Relaxed structures: Mg2CdZn3S6

In Mg2CdZn3S6, every S atom was replaced by Se or Te. Each began in the structure of Mg2CdZn3S6, and the atoms and the lattice relaxed within its symmetry.

Mg2CdZn3S6 (P3m1), relaxed in r2SCAN (our DFT code):
{"group": "P3m1", "cell": {"a": 3.924, "c": 19.374}, "sites": [["Cd", "1a", 0, 0, 0.5026], ["Mg", "1c", "2/3", "1/3", 0.3223], ["Mg", "1c", "2/3", "1/3", 0.6769], ["S", "1a", 0, 0, 0.279], ["S", "1a", 0, 0, 0.6331], ["S", "1a", 0, 0, 0.9626], ["S", "1c", "2/3", "1/3", 0.1209], ["S", "1c", "2/3", "1/3", 0.4485], ["S", "1c", "2/3", "1/3", 0.8036], ["Zn", "1a", 0, 0, 0.1585], ["Zn", "1a", 0, 0, 0.8419], ["Zn", "1c", "2/3", "1/3", 0]]}

Mg2CdZn3S6 (P3m1), relaxed in PBEsol (our DFT code):
{"group": "P3m1", "cell": {"a": 3.902, "c": 19.282}, "sites": [["Cd", "1a", 0, 0, 0.5027], ["Mg", "1c", "2/3", "1/3", 0.3225], ["Mg", "1c", "2/3", "1/3", 0.6771], ["S", "1a", 0, 0, 0.2783], ["S", "1a", 0, 0, 0.6324], ["S", "1a", 0, 0, 0.9627], ["S", "1c", "2/3", "1/3", 0.1207], ["S", "1c", "2/3", "1/3", 0.4492], ["S", "1c", "2/3", "1/3", 0.8043], ["Zn", "1a", 0, 0, 0.158], ["Zn", "1a", 0, 0, 0.8421], ["Zn", "1c", "2/3", "1/3", 0.9999]]}

Mg2CdZn3S6 (P3m1), relaxed in optB86b-vdW (VASP):
{"group": "P3m1", "cell": {"a": 3.928, "c": 19.423}, "sites": [["Cd", "1a", 0, 0, 0.503], ["Mg", "1c", "2/3", "1/3", 0.3225], ["Mg", "1c", "2/3", "1/3", 0.6767], ["S", "1a", 0, 0, 0.2794], ["S", "1a", 0, 0, 0.6332], ["S", "1a", 0, 0, 0.9624], ["S", "1c", "2/3", "1/3", 0.1209], ["S", "1c", "2/3", "1/3", 0.4484], ["S", "1c", "2/3", "1/3", 0.8031], ["Zn", "1a", 0, 0, 0.1588], ["Zn", "1a", 0, 0, 0.8416], ["Zn", "1c", "2/3", "1/3", 0]]}

Mg2CdZn3S6 (P3m1), relaxed in BLYP (SIESTA):
{"group": "P3m1", "cell": {"a": 4.043, "c": 19.888}, "sites": [["Cd", "1a", 0, 0, 0.5018], ["Mg", "1c", "2/3", "1/3", 0.3231], ["Mg", "1c", "2/3", "1/3", 0.675], ["S", "1a", 0, 0, 0.2816], ["S", "1a", 0, 0, 0.6329], ["S", "1a", 0, 0, 0.9621], ["S", "1c", "2/3", "1/3", 0.1219], ["S", "1c", "2/3", "1/3", 0.4491], ["S", "1c", "2/3", "1/3", 0.8014], ["Zn", "1a", 0, 0, 0.1603], ["Zn", "1a", 0, 0, 0.8406], ["Zn", "1c", "2/3", "1/3", 0.0001]]}

Mg2CdZn3Se6 (P3m1), relaxed in r2SCAN (our DFT code):
{"group": "P3m1", "cell": {"a": 4.116, "c": 20.359}, "sites": [["Cd", "1a", 0, 0, 0.5025], ["Mg", "1c", "2/3", "1/3", 0.3233], ["Mg", "1c", "2/3", "1/3", 0.6762], ["Se", "1a", 0, 0, 0.2795], ["Se", "1a", 0, 0, 0.6321], ["Se", "1a", 0, 0, 0.9623], ["Se", "1c", "2/3", "1/3", 0.121], ["Se", "1c", "2/3", "1/3", 0.4496], ["Se", "1c", "2/3", "1/3", 0.803], ["Zn", "1a", 0, 0, 0.1589], ["Zn", "1a", 0, 0, 0.8415], ["Zn", "1c", "2/3", "1/3", 0.0001]]}

Mg2CdZn3Se6 (P3m1), relaxed in PBEsol (our DFT code):
{"group": "P3m1", "cell": {"a": 4.094, "c": 20.273}, "sites": [["Cd", "1a", 0, 0, 0.5026], ["Mg", "1c", "2/3", "1/3", 0.3235], ["Mg", "1c", "2/3", "1/3", 0.6764], ["Se", "1a", 0, 0, 0.2787], ["Se", "1a", 0, 0, 0.6314], ["Se", "1a", 0, 0, 0.9625], ["Se", "1c", "2/3", "1/3", 0.1208], ["Se", "1c", "2/3", "1/3", 0.4502], ["Se", "1c", "2/3", "1/3", 0.8038], ["Zn", "1a", 0, 0, 0.1583], ["Zn", "1a", 0, 0, 0.8418], ["Zn", "1c", "2/3", "1/3", 0.9999]]}

Mg2CdZn3Se6 (P3m1), relaxed in BLYP (SIESTA):
{"group": "P3m1", "cell": {"a": 4.251, "c": 20.886}, "sites": [["Cd", "1a", 0, 0, 0.5019], ["Mg", "1c", "2/3", "1/3", 0.3241], ["Mg", "1c", "2/3", "1/3", 0.6743], ["Se", "1a", 0, 0, 0.2824], ["Se", "1a", 0, 0, 0.6324], ["Se", "1a", 0, 0, 0.9617], ["Se", "1c", "2/3", "1/3", 0.122], ["Se", "1c", "2/3", "1/3", 0.4502], ["Se", "1c", "2/3", "1/3", 0.8008], ["Zn", "1a", 0, 0, 0.1607], ["Zn", "1a", 0, 0, 0.8397], ["Zn", "1c", "2/3", "1/3", 0.9998]]}

Mg2CdZn3Te6 (P3m1), relaxed in r2SCAN (our DFT code):
{"group": "P3m1", "cell": {"a": 4.439, "c": 22.068}, "sites": [["Cd", "1a", 0, 0, 0.5023], ["Mg", "1c", "2/3", "1/3", 0.325], ["Mg", "1c", "2/3", "1/3", 0.6759], ["Te", "1a", 0, 0, 0.279], ["Te", "1a", 0, 0, 0.63], ["Te", "1a", 0, 0, 0.9621], ["Te", "1c", "2/3", "1/3", 0.1207], ["Te", "1c", "2/3", "1/3", 0.4516], ["Te", "1c", "2/3", "1/3", 0.8031], ["Zn", "1a", 0, 0, 0.1587], ["Zn", "1a", 0, 0, 0.8416], ["Zn", "1c", "2/3", "1/3", 0.0001]]}

Mg2CdZn3Te6 (P3m1), relaxed in PBEsol (our DFT code):
{"group": "P3m1", "cell": {"a": 4.404, "c": 21.934}, "sites": [["Cd", "1a", 0, 0, 0.5023], ["Mg", "1c", "2/3", "1/3", 0.3252], ["Mg", "1c", "2/3", "1/3", 0.6763], ["Te", "1a", 0, 0, 0.2781], ["Te", "1a", 0, 0, 0.6294], ["Te", "1a", 0, 0, 0.9623], ["Te", "1c", "2/3", "1/3", 0.1204], ["Te", "1c", "2/3", "1/3", 0.4521], ["Te", "1c", "2/3", "1/3", 0.8039], ["Zn", "1a", 0, 0, 0.158], ["Zn", "1a", 0, 0, 0.842], ["Zn", "1c", "2/3", "1/3", 0]]}

Mg2CdZn3Te6 (P3m1), relaxed in optB86b-vdW (VASP):
{"group": "P3m1", "cell": {"a": 4.44, "c": 22.106}, "sites": [["Cd", "1a", 0, 0, 0.5025], ["Mg", "1c", "2/3", "1/3", 0.3253], ["Mg", "1c", "2/3", "1/3", 0.6758], ["Te", "1a", 0, 0, 0.2793], ["Te", "1a", 0, 0, 0.6299], ["Te", "1a", 0, 0, 0.9619], ["Te", "1c", "2/3", "1/3", 0.1207], ["Te", "1c", "2/3", "1/3", 0.4516], ["Te", "1c", "2/3", "1/3", 0.8027], ["Zn", "1a", 0, 0, 0.1589], ["Zn", "1a", 0, 0, 0.8414], ["Zn", "1c", "2/3", "1/3", 0.0001]]}

Mg2CdZn3Te6 (P3m1), relaxed in BLYP (SIESTA):
{"group": "P3m1", "cell": {"a": 4.596, "c": 22.627}, "sites": [["Cd", "1a", 0, 0, 0.5017], ["Mg", "1c", "2/3", "1/3", 0.3258], ["Mg", "1c", "2/3", "1/3", 0.6738], ["Te", "1a", 0, 0, 0.2823], ["Te", "1a", 0, 0, 0.6304], ["Te", "1a", 0, 0, 0.9613], ["Te", "1c", "2/3", "1/3", 0.1219], ["Te", "1c", "2/3", "1/3", 0.4523], ["Te", "1c", "2/3", "1/3", 0.8007], ["Zn", "1a", 0, 0, 0.1608], ["Zn", "1a", 0, 0, 0.8393], ["Zn", "1c", "2/3", "1/3", 0.9998]]}

Mg2CdZn3Se6 (P3m1), held on the lattice of Mg2CdZn3S6, relaxed in r2SCAN (our DFT code):
{"group": "P3m1", "cell": {"a": 3.924, "c": 19.375}, "sites": [["Cd", "1a", 0, 0, 0.5042], ["Mg", "1c", "2/3", "1/3", 0.323], ["Mg", "1c", "2/3", "1/3", 0.6772], ["Se", "1a", 0, 0, 0.2793], ["Se", "1a", 0, 0, 0.6334], ["Se", "1a", 0, 0, 0.9623], ["Se", "1c", "2/3", "1/3", 0.121], ["Se", "1c", "2/3", "1/3", 0.4483], ["Se", "1c", "2/3", "1/3", 0.8032], ["Zn", "1a", 0, 0, 0.1581], ["Zn", "1a", 0, 0, 0.8408], ["Zn", "1c", "2/3", "1/3", 0.9994]]}

Mg2CdZn3Se6 (P3m1), held on the lattice of Mg2CdZn3S6, relaxed in PBEsol (our DFT code):
{"group": "P3m1", "cell": {"a": 3.902, "c": 19.282}, "sites": [["Cd", "1a", 0, 0, 0.5042], ["Mg", "1c", "2/3", "1/3", 0.3232], ["Mg", "1c", "2/3", "1/3", 0.6776], ["Se", "1a", 0, 0, 0.2786], ["Se", "1a", 0, 0, 0.633], ["Se", "1a", 0, 0, 0.9625], ["Se", "1c", "2/3", "1/3", 0.1208], ["Se", "1c", "2/3", "1/3", 0.4487], ["Se", "1c", "2/3", "1/3", 0.804], ["Zn", "1a", 0, 0, 0.1575], ["Zn", "1a", 0, 0, 0.8409], ["Zn", "1c", "2/3", "1/3", 0.9992]]}

Mg2CdZn3Se6 (P3m1), held on the lattice of Mg2CdZn3S6, relaxed in BLYP (SIESTA):
{"group": "P3m1", "cell": {"a": 4.044, "c": 19.89}, "sites": [["Cd", "1a", 0, 0, 0.5033], ["Mg", "1c", "2/3", "1/3", 0.3236], ["Mg", "1c", "2/3", "1/3", 0.6751], ["Se", "1a", 0, 0, 0.282], ["Se", "1a", 0, 0, 0.6333], ["Se", "1a", 0, 0, 0.9619], ["Se", "1c", "2/3", "1/3", 0.1219], ["Se", "1c", "2/3", "1/3", 0.4488], ["Se", "1c", "2/3", "1/3", 0.8011], ["Zn", "1a", 0, 0, 0.1599], ["Zn", "1a", 0, 0, 0.8396], ["Zn", "1c", "2/3", "1/3", 0.9995]]}
